Relaxed structures: Fe

In pure Fe, one Fe atom in 32 was replaced by Cr, Co or Cu. All runs used one cell of 32 atoms, in which the atoms and the lattice relaxed.

Cr substituting for Fe in Fe (Im-3m), 1 in 32, spin-polarized, relaxed in PBE (VASP) (doubtful):
{"group": "Fm-3m", "cell": {"a": 11.345}, "sites": [["Cr", "4a", 0, 0, 0], ["Fe", "4b", 0, 0, 0.5], ["Fe", "8c", 0.25, 0.25, 0.25], ["Fe", "24d", 0, 0.25, 0.25], ["Fe", "24e", 0, 0, 0.25], ["Fe", "32f", 0.1247, 0.1247, 0.3753], ["Fe", "32f", 0.1248, 0.1248, 0.1248]]}

Co substituting for Fe in Fe (Im-3m), 1 in 32, spin-polarized, relaxed in PBE (VASP):
{"group": "Fm-3m", "cell": {"a": 11.334}, "sites": [["Co", "4a", 0, 0, 0], ["Fe", "4b", 0, 0, 0.5], ["Fe", "8c", 0.25, 0.25, 0.25], ["Fe", "24d", 0, 0.25, 0.25], ["Fe", "24e", 0, 0, 0.2503], ["Fe", "32f", 0.1248, 0.1248, 0.1248], ["Fe", "32f", 0.125, 0.125, 0.375]]}

Cu substituting for Fe in Fe (Im-3m), 1 in 32, spin-polarized, relaxed in PBE (VASP):
{"group": "Fm-3m", "cell": {"a": 11.343}, "sites": [["Cu", "4a", 0, 0, 0], ["Fe", "4b", 0, 0, 0.5], ["Fe", "8c", 0.25, 0.25, 0.25], ["Fe", "24d", 0, 0.25, 0.25], ["Fe", "24e", 0, 0, 0.249], ["Fe", "32f", 0.1248, 0.1248, 0.3752], ["Fe", "32f", 0.126, 0.126, 0.126]]}
